Relaxed structures: VHfCN

Biaxial strain was applied to VHfCN in the (0001) plane. Positive strain is tensile. The atoms and the rest of the lattice relaxed, so that the only stress is the imposed one.

VHfCN (R3m), -0.5% biaxial strain in the (0001) plane, relaxed in PBEsol (VASP):
{"group": "R3m", "cell": {"a": 3.061, "c": 14.983}, "sites": [["C", "3a", 0, 0, 0.9929], ["Hf", "3a", 0, 0, 0.7495], ["N", "3a", 0, 0, 0.505], ["V", "3a", 0, 0, 0.2526]]}

VHfCN (R3m), -1% biaxial strain in the (0001) plane, relaxed in PBEsol (VASP):
{"group": "R3m", "cell": {"a": 3.045, "c": 15.033}, "sites": [["C", "3a", 0, 0, 0.0072], ["Hf", "3a", 0, 0, 0.2506], ["N", "3a", 0, 0, 0.4949], ["V", "3a", 0, 0, 0.7474]]}

VHfCN (R3m), -1.5% biaxial strain in the (0001) plane, relaxed in PBEsol (VASP):
{"group": "R3m", "cell": {"a": 3.03, "c": 15.083}, "sites": [["C", "3a", 0, 0, 0.0073], ["Hf", "3a", 0, 0, 0.2507], ["N", "3a", 0, 0, 0.4948], ["V", "3a", 0, 0, 0.7473]]}

VHfCN (R3m), -1.5% biaxial strain in the (0001) plane, other dimensions held, relaxed in PBEsol (VASP):
{"group": "R3m", "cell": {"a": 3.03, "c": 14.934}, "sites": [["C", "3a", 0, 0, 0.0073], ["Hf", "3a", 0, 0, 0.2506], ["N", "3a", 0, 0, 0.4946], ["V", "3a", 0, 0, 0.7475]]}
